Relaxed structures: Sc6P2Te3S

In Sc6P2Te3S, one P atom in 6 was replaced by N, As or Se. All runs used one cell of 36 atoms, in which the atoms and the lattice relaxed.

Sc6P2Te3S (P-1), relaxed in r2SCAN (our DFT code):
{"group": "P-1", "cell": {"a": 3.892, "b": 8.004, "c": 8.899, "alpha": 105.17, "beta": 102.6, "gamma": 90.03}, "sites": [["P", "2i", 0.3334, 0.1672, 0.6668], ["S", "1c", 0, 0.5, 0], ["Sc", "2i", 0.1582, 0.6115, 0.3169], ["Sc", "2i", 0.1772, 0.0582, 0.3538], ["Sc", "2i", 0.488, 0.2736, 0.9766], ["Te", "1a", 0, 0, 0], ["Te", "2i", 0.3347, 0.6658, 0.6693]]}

Sc6P2Te3S (P-1), relaxed in PBEsol (our DFT code):
{"group": "P-1", "cell": {"a": 3.835, "b": 7.912, "c": 8.791, "alpha": 105.43, "beta": 102.55, "gamma": 90.04}, "sites": [["P", "2i", 0.3334, 0.1675, 0.6669], ["S", "1c", 0, 0.5, 0], ["Sc", "2i", 0.157, 0.6094, 0.3146], ["Sc", "2i", 0.177, 0.0581, 0.3532], ["Sc", "2i", 0.4886, 0.2755, 0.9782], ["Te", "1a", 0, 0, 0], ["Te", "2i", 0.3341, 0.6663, 0.6681]]}

Sc6P2Te3S (P-1), relaxed in SG4 (VASP):
{"group": "P-1", "cell": {"a": 3.829, "b": 7.911, "c": 8.788, "alpha": 105.54, "beta": 102.54, "gamma": 90.04}, "sites": [["P", "2i", 0.3334, 0.1675, 0.6668], ["S", "1c", 0, 0.5, 0], ["Sc", "2i", 0.157, 0.6093, 0.3146], ["Sc", "2i", 0.1769, 0.0581, 0.3531], ["Sc", "2i", 0.4887, 0.2754, 0.9782], ["Te", "1a", 0, 0, 0], ["Te", "2i", 0.3341, 0.6664, 0.6681]]}

Sc6P2Te3S (P-1), relaxed in HSE06 (our DFT code):
{"group": "P-1", "cell": {"a": 3.872, "b": 7.977, "c": 8.867, "alpha": 105.32, "beta": 102.58, "gamma": 90.03}, "sites": [["P", "2i", 0.3334, 0.1674, 0.6667], ["S", "1c", 0, 0.5, 0], ["Sc", "2i", 0.1579, 0.6115, 0.3164], ["Sc", "2i", 0.1772, 0.0577, 0.3539], ["Sc", "2i", 0.4879, 0.2746, 0.9764], ["Te", "1a", 0, 0, 0], ["Te", "2i", 0.3348, 0.6659, 0.6694]]}

N substituting for P in Sc6P2Te3S (P-1), 1 in 6, relaxed in r2SCAN (our DFT code):
36
Lattice="2.1657 3.8548 -7.6602 -8.635 -1.9254 0.001 -2.1689 7.7116 7.6604" pbc="T T T"
Sc 1.354 5.725 -5.595
Te -4.336 3.839 -5.076
Sc -1.407 3.653 -4.809
S 1.066 3.825 -3.85
Sc -5.052 1.911 -2.957
Sc -5.034 5.799 -2.954
Te -2.132 5.777 -2.567
Te -2.147 1.887 -2.528
Sc -7.873 -0.004 -2.122
Sc -7.865 3.855 -2.109
P -5.415 3.857 -1.261
P -5.377 7.741 -1.258
P -5.391 -0.027 -1.246
Sc -2.928 3.872 -0.446
Sc -2.924 -0.215 -0.281
Sc -2.933 7.904 -0.322
Te -8.636 1.925 0.003
Te -0.006 7.73 -0.021
Te -8.591 9.624 0.011
Sc -5.698 1.89 0.471
Sc -5.697 5.837 0.473
Sc -5.468 9.631 0.569
P -3.244 1.888 1.279
P -3.245 5.825 1.287
N -3.249 9.641 1.286
Sc -1.053 9.65 1.968
Sc -0.811 5.823 2.069
Te -6.508 3.862 2.557
Te -6.56 7.728 2.552
Sc -3.592 7.936 2.81
Sc -3.584 3.843 2.976
S -9.703 1.93 3.808
S -1.091 7.742 3.794
Sc -7.169 5.79 4.715
Te -4.273 5.831 5.066
Sc -9.996 3.868 5.559

N substituting for P in Sc6P2Te3S (P-1), 1 in 6, relaxed in PBEsol (our DFT code):
36
Lattice="2.1604 3.7997 -7.5674 -8.5312 -1.8977 0.0243 -2.1636 7.601 7.5673" pbc="T T T"
Sc 1.365 5.654 -5.511
Te -4.263 3.789 -4.999
Sc -1.37 3.599 -4.725
S 1.061 3.769 -3.809
Sc -5 1.884 -2.92
Sc -4.986 5.719 -2.916
Te -2.126 1.849 -2.469
Te -2.112 5.696 -2.524
Sc -7.772 -0.001 -2.081
Sc -7.771 3.796 -2.08
P -5.316 -0.028 -1.215
P -5.346 3.802 -1.231
P -5.31 7.632 -1.224
Sc -2.886 3.815 -0.427
Sc -2.876 -0.214 -0.269
Sc -2.888 7.796 -0.312
Te -8.531 1.899 0.025
Te -0.002 7.613 -0.024
Te -8.467 9.491 0.038
Sc -5.639 1.867 0.478
Sc -5.637 5.747 0.481
Sc -5.405 9.496 0.583
P -3.208 1.856 1.274
P -3.209 5.747 1.278
N -3.211 9.503 1.277
Sc -1.029 9.509 1.955
Sc -0.795 5.733 2.061
Te -6.426 3.805 2.537
Te -6.496 7.614 2.529
Sc -3.548 7.821 2.8
Sc -3.534 3.789 2.956
S -1.094 7.632 3.745
S -9.599 1.902 3.785
Sc -7.125 5.703 4.653
Te -4.248 5.756 5.001
Sc -9.902 3.814 5.499

N substituting for P in Sc6P2Te3S (P-1), 1 in 6, relaxed in SG4 (VASP):
36
Lattice="2.168 3.7936 -7.5645 -8.528 -1.8946 0.0339 -2.1714 7.5893 7.5646" pbc="T T T"
Sc 1.372 5.646 -5.508
Te -4.257 3.784 -4.99
Sc -1.365 3.597 -4.714
S 1.067 3.762 -3.809
Sc -4.995 1.882 -2.912
Sc -4.982 5.71 -2.908
Te -2.123 1.843 -2.458
Te -2.109 5.687 -2.519
Sc -7.765 0 -2.069
Sc -7.766 3.789 -2.071
P -5.311 -0.028 -1.207
P -5.343 3.796 -1.223
P -5.308 7.62 -1.216
Sc -2.885 3.808 -0.421
Sc -2.872 -0.21 -0.267
Sc -2.886 7.78 -0.314
Te -8.528 1.897 0.034
Te -0.001 7.6 -0.026
Te -8.457 9.477 0.048
Sc -5.639 1.865 0.484
Sc -5.637 5.736 0.487
Sc -5.408 9.482 0.587
P -3.208 1.852 1.278
P -3.21 5.739 1.28
N -3.21 9.488 1.281
Sc -1.027 9.493 1.956
Sc -0.795 5.723 2.059
Te -6.427 3.799 2.542
Te -6.503 7.602 2.533
Sc -3.552 7.805 2.805
Sc -3.535 3.784 2.958
S -1.098 7.62 3.743
S -9.599 1.9 3.792
Sc -7.131 5.694 4.655
Te -4.252 5.752 4.997
Sc -9.906 3.808 5.504

N substituting for P in Sc6P2Te3S (P-1), 1 in 6, relaxed in HSE06 (our DFT code):
36
Lattice="2.1696 3.8341 -7.6323 -8.6063 -1.9147 0.0136 -2.1737 7.6723 7.6332" pbc="T T T"
Sc 1.353 5.693 -5.572
Te -4.318 3.818 -5.045
Sc -1.393 3.631 -4.787
S 1.069 3.804 -3.836
Sc -5.034 1.9 -2.933
Sc -5.015 5.771 -2.931
Te -2.121 5.746 -2.554
Te -2.139 1.875 -2.508
Sc -7.847 -0.005 -2.113
Sc -7.836 3.842 -2.1
P -5.374 -0.027 -1.233
P -5.399 3.837 -1.245
P -5.357 7.703 -1.244
Sc -2.92 3.855 -0.434
Sc -2.915 -0.217 -0.271
Sc -2.925 7.867 -0.312
Te -8.606 1.916 0.012
Te -0.006 7.691 -0.023
Te -8.558 9.573 0.022
Sc -5.679 1.876 0.48
Sc -5.678 5.814 0.48
Sc -5.447 9.581 0.577
P -3.237 1.878 1.279
P -3.24 5.796 1.289
N -3.242 9.592 1.288
Sc -1.055 9.601 1.964
Sc -0.817 5.792 2.064
Te -6.493 3.843 2.555
Te -6.552 7.69 2.553
Sc -3.585 7.899 2.804
Sc -3.572 3.821 2.969
S -9.672 1.921 3.802
S -1.09 7.702 3.778
Sc -7.147 5.76 4.711
Te -4.26 5.804 5.05
Sc -9.966 3.844 5.542

As substituting for P in Sc6P2Te3S (P-1), 1 in 6, relaxed in r2SCAN (our DFT code):
36
Lattice="2.1589 3.904 -7.7162 -8.6965 -1.9532 -0.0258 -2.1558 7.8012 7.7136" pbc="T T T"
Sc 1.371 5.865 -5.598
Te -4.376 3.903 -5.162
Sc -1.429 3.965 -4.698
S -7.612 1.956 -3.881
S 1.077 7.804 -3.852
Sc -5.107 1.954 -3.02
Sc -5.109 5.846 -3.022
Te -2.148 1.965 -2.608
Te -2.153 5.855 -2.587
Sc -7.896 -0.001 -2.137
Sc -7.894 3.901 -2.132
P -5.439 0.004 -1.314
P -5.433 3.901 -1.315
P -5.441 7.797 -1.313
Sc -2.96 0.059 -0.501
Sc -2.954 3.897 -0.461
Sc -2.958 7.745 -0.488
Te -0.023 0 0
Te 0 3.903 -0.001
Te -0.003 7.803 0.005
Sc -5.746 1.959 0.423
Sc -5.748 5.839 0.423
Sc -5.802 9.759 0.39
P -3.256 1.96 1.279
P -3.257 5.841 1.281
As -3.252 9.753 1.282
Sc -0.789 5.845 2.118
Sc -0.722 9.746 2.152
Te -6.539 3.897 2.562
Te -6.511 7.802 2.56
Sc -3.59 3.903 2.991
Sc -3.581 7.738 3.031
S -9.773 5.842 3.836
Sc -7.273 5.85 4.691
Te -4.321 5.835 5.147
Sc -10.06 3.9 5.577

As substituting for P in Sc6P2Te3S (P-1), 1 in 6, relaxed in PBEsol (our DFT code):
36
Lattice="2.1513 3.8481 -7.6231 -8.593 -1.9258 -0.0054 -2.1469 7.6874 7.6199" pbc="T T T"
Sc 1.379 5.778 -5.516
Te -4.299 3.845 -5.09
Sc -1.381 3.908 -4.62
S -7.511 1.927 -3.813
S 1.075 7.691 -3.806
Sc -5.053 1.925 -2.986
Sc -5.054 5.76 -2.989
Te -2.128 1.939 -2.57
Te -2.133 5.769 -2.546
Sc -7.81 -0.002 -2.105
Sc -7.806 3.845 -2.101
P -5.374 0.004 -1.287
P -5.365 3.844 -1.287
P -5.373 7.683 -1.287
Sc -2.921 0.058 -0.489
Sc -2.911 3.841 -0.45
Sc -2.917 7.631 -0.474
Te -0.028 -0.002 -0.001
Te 0 3.846 -0.001
Te -0.003 7.69 0.004
Sc -5.684 1.93 0.432
Sc -5.687 5.755 0.431
Sc -5.741 9.616 0.398
P -3.219 1.933 1.271
P -3.221 5.754 1.275
As -3.217 9.612 1.273
Sc -0.774 5.76 2.106
Sc -0.71 9.605 2.138
Te -6.454 3.84 2.541
Te -6.424 7.688 2.54
Sc -3.538 3.846 2.979
Sc -3.527 7.627 3.017
S -9.662 5.756 3.811
Sc -7.207 5.764 4.633
Te -4.291 5.747 5.098
Sc -9.962 3.841 5.515

As substituting for P in Sc6P2Te3S (P-1), 1 in 6, relaxed in SG4 (VASP):
36
Lattice="2.1582 3.8422 -7.6197 -8.5897 -1.9229 0.0034 -2.1539 7.6757 7.6165" pbc="T T T"
Sc 1.385 5.769 -5.515
Te -4.291 3.839 -5.083
Sc -1.375 3.903 -4.615
S -7.504 1.925 -3.802
S 1.078 7.68 -3.805
Sc -5.048 1.922 -2.98
Sc -5.049 5.751 -2.983
Te -2.125 1.938 -2.568
Te -2.129 5.761 -2.541
Sc -7.806 -0.002 -2.095
Sc -7.801 3.84 -2.09
P -5.371 0.004 -1.282
P -5.362 3.838 -1.281
P -5.369 7.671 -1.281
Sc -2.919 0.059 -0.487
Sc -2.915 7.618 -0.47
Sc -2.908 3.835 -0.448
Te -0.03 -0.002 -0.002
Te 0 3.84 -0.001
Te -0.004 7.679 0.005
Sc -5.682 1.927 0.437
Sc -5.686 5.747 0.437
Sc -5.741 9.601 0.403
P -3.219 1.931 1.273
P -3.221 5.744 1.278
As -3.218 9.597 1.275
Sc -0.776 5.751 2.104
Sc -0.71 9.591 2.137
Te -6.454 3.834 2.544
Te -6.422 7.677 2.545
Sc -3.54 3.84 2.981
Sc -3.528 7.614 3.021
S -9.661 5.747 3.819
Sc -7.209 5.755 4.636
Te -4.295 5.737 5.101
Sc -9.965 3.835 5.522

As substituting for P in Sc6P2Te3S (P-1), 1 in 6, relaxed in HSE06 (our DFT code):
36
Lattice="2.1627 3.8838 -7.6875 -8.6661 -1.9428 -0.0128 -2.1601 7.7616 7.6852" pbc="T T T"
Sc 1.374 5.837 -5.565
Te -4.351 3.883 -5.137
Sc -1.41 3.95 -4.673
S -7.581 1.947 -3.854
S 1.077 7.764 -3.835
Sc -5.092 1.945 -3.002
Sc -5.095 5.815 -3.005
Te -2.135 1.957 -2.598
Te -2.142 5.825 -2.572
Sc -7.86 -0.002 -2.123
Sc -7.859 3.88 -2.117
P -5.415 0.004 -1.302
P -5.409 3.881 -1.304
P -5.419 7.757 -1.3
Sc -2.95 0.065 -0.495
Sc -2.944 3.877 -0.452
Sc -2.949 7.7 -0.481
Te -0.027 -0.001 0.002
Te 0 3.883 0
Te -0.005 7.763 0.006
Sc -5.726 1.952 0.424
Sc -5.73 5.805 0.425
Sc -5.788 9.711 0.39
P -3.246 1.951 1.279
P -3.249 5.811 1.281
As -3.244 9.704 1.282
Sc -0.792 5.816 2.123
Sc -0.721 9.694 2.156
Te -6.519 3.877 2.561
Te -6.489 7.762 2.558
Sc -3.575 3.884 2.986
Sc -3.566 7.694 3.03
S -1.081 7.756 3.849
Sc -7.266 5.82 4.679
Te -4.315 5.804 5.136
Sc -10.031 3.882 5.561

Se substituting for P in Sc6P2Te3S (P-1), 1 in 6, relaxed in r2SCAN (our DFT code):
36
Lattice="2.1546 3.9043 -7.7118 -8.6941 -1.9535 -0.03 -2.1521 7.8058 7.711" pbc="T T T"
Te 2.111 3.897 -7.705
Sc 1.368 5.867 -5.592
Te -4.364 3.9 -5.165
Sc -1.407 4.015 -4.683
S -7.61 1.96 -3.881
S 1.076 7.805 -3.845
Sc -5.12 1.949 -3.022
Sc -5.116 5.852 -3.02
Te -2.144 1.972 -2.632
Te -2.156 5.858 -2.587
Sc -7.89 -0.003 -2.145
Sc -7.894 3.89 -2.134
P -5.439 0.006 -1.315
P -5.435 3.903 -1.319
P -5.445 7.8 -1.313
Sc -2.974 0.112 -0.53
Sc -2.955 3.898 -0.459
Sc -2.973 7.704 -0.501
Te 0.001 3.902 0
Te -0.013 7.813 0.012
Sc -5.742 1.962 0.42
Sc -5.745 5.837 0.421
Sc -5.84 9.767 0.352
P -3.251 1.967 1.272
P -3.256 5.838 1.278
Se -3.248 9.758 1.281
Sc -0.79 5.852 2.119
Sc -0.679 9.743 2.202
Te -6.535 3.9 2.561
Te -6.485 7.811 2.553
Sc -3.581 3.908 2.985
Sc -3.552 7.687 3.057
S -9.769 5.841 3.834
Sc -7.288 5.856 4.681
Te -4.329 5.831 5.163
Sc -10.054 3.914 5.565

Se substituting for P in Sc6P2Te3S (P-1), 1 in 6, relaxed in PBEsol (our DFT code):
36
Lattice="2.1488 3.8468 -7.6187 -8.5914 -1.9256 -0.0079 -2.1451 7.69 7.618" pbc="T T T"
Te 2.106 3.839 -7.616
Sc 1.377 5.776 -5.512
Te -4.289 3.841 -5.09
Sc -1.361 3.943 -4.612
S -7.507 1.929 -3.81
S -7.517 5.765 -3.809
Sc -5.063 1.922 -2.983
Sc -5.059 5.763 -2.983
Te -2.126 1.944 -2.589
Te -2.134 5.77 -2.547
Sc -7.806 -0.003 -2.109
Sc -7.804 3.836 -2.101
P -5.376 0.006 -1.287
P -5.368 3.845 -1.287
P -5.376 7.682 -1.286
Sc -2.935 0.099 -0.51
Sc -2.93 7.598 -0.482
Sc -2.913 3.841 -0.45
Te 0.001 3.844 0.001
Te -0.011 7.698 0.009
Sc -5.68 1.931 0.432
Sc -5.683 5.754 0.433
Sc -5.768 9.619 0.369
P -3.215 1.939 1.266
P -3.22 5.75 1.273
Se -3.215 9.614 1.271
Sc -0.776 5.766 2.105
Sc -0.683 9.603 2.176
Te -6.452 3.841 2.542
Te -6.407 7.696 2.538
Sc -3.532 3.848 2.973
Sc -3.505 7.588 3.033
S -9.658 5.755 3.811
Sc -7.217 5.768 4.629
Te -4.297 5.745 5.109
Sc -9.957 3.851 5.507

Se substituting for P in Sc6P2Te3S (P-1), 1 in 6, relaxed in SG4 (VASP):
36
Lattice="2.1564 3.8406 -7.6155 -8.5882 -1.9226 0.0015 -2.1525 7.6775 7.6147" pbc="T T T"
Te 2.112 3.832 -7.613
Sc 1.384 5.767 -5.51
Te -4.28 3.834 -5.081
Sc -1.355 3.935 -4.608
S -7.501 1.926 -3.798
S -7.51 5.755 -3.798
Sc -5.057 1.919 -2.975
Sc -5.053 5.753 -2.977
Te -2.123 1.942 -2.586
Te -2.131 5.76 -2.542
Sc -7.803 -0.004 -2.098
Sc -7.8 3.83 -2.089
P -5.374 0.006 -1.281
P -5.364 3.839 -1.28
P -5.372 7.67 -1.279
Sc -2.933 0.097 -0.506
Sc -2.928 7.586 -0.477
Sc -2.91 3.835 -0.447
Te 0.001 3.838 0.001
Te -0.012 7.686 0.009
Sc -5.678 1.927 0.438
Sc -5.682 5.745 0.439
Sc -5.766 9.603 0.376
P -3.215 1.937 1.268
P -3.221 5.74 1.276
Se -3.216 9.598 1.273
Sc -0.777 5.756 2.104
Sc -0.685 9.588 2.173
Te -6.452 3.835 2.546
Te -6.405 7.684 2.543
Sc -3.534 3.842 2.976
Sc -3.506 7.577 3.035
S -9.657 5.745 3.819
Sc -7.218 5.759 4.632
Te -4.301 5.734 5.112
Sc -9.96 3.844 5.514

Se substituting for P in Sc6P2Te3S (P-1), 1 in 6, relaxed in HSE06 (our DFT code):
36
Lattice="2.1609 3.8831 -7.684 -8.665 -1.9428 -0.0146 -2.1588 7.7639 7.6834" pbc="T T T"
Te 2.112 3.874 -7.675
Sc 1.37 5.837 -5.563
Te -4.339 3.88 -5.138
Sc -1.384 3.997 -4.664
S -7.577 1.949 -3.853
S 1.078 7.763 -3.828
Sc -5.106 1.938 -3.001
Sc -5.1 5.82 -2.999
Te -2.132 1.965 -2.624
Te -2.144 5.826 -2.573
Sc -7.856 -0.004 -2.13
Sc -7.86 3.865 -2.116
P -5.417 0.006 -1.3
P -5.413 3.883 -1.306
P -5.424 7.758 -1.297
Sc -2.965 0.117 -0.524
Sc -2.963 7.657 -0.489
Sc -2.946 3.877 -0.449
Te -8.663 1.938 -0.013
Te -0.013 7.771 0.012
Sc -5.719 1.955 0.425
Sc -5.724 5.802 0.428
Sc -5.826 9.717 0.357
P -3.241 1.958 1.272
P -3.249 5.807 1.279
Se -3.241 9.706 1.281
Sc -0.796 5.822 2.123
Sc -0.684 9.685 2.206
Te -6.519 3.878 2.562
Te -6.463 7.77 2.553
Sc -3.568 3.888 2.978
Sc -3.536 7.644 3.054
S -9.744 5.809 3.838
Sc -7.284 5.825 4.671
Te -4.327 5.798 5.154
Sc -10.029 3.898 5.551
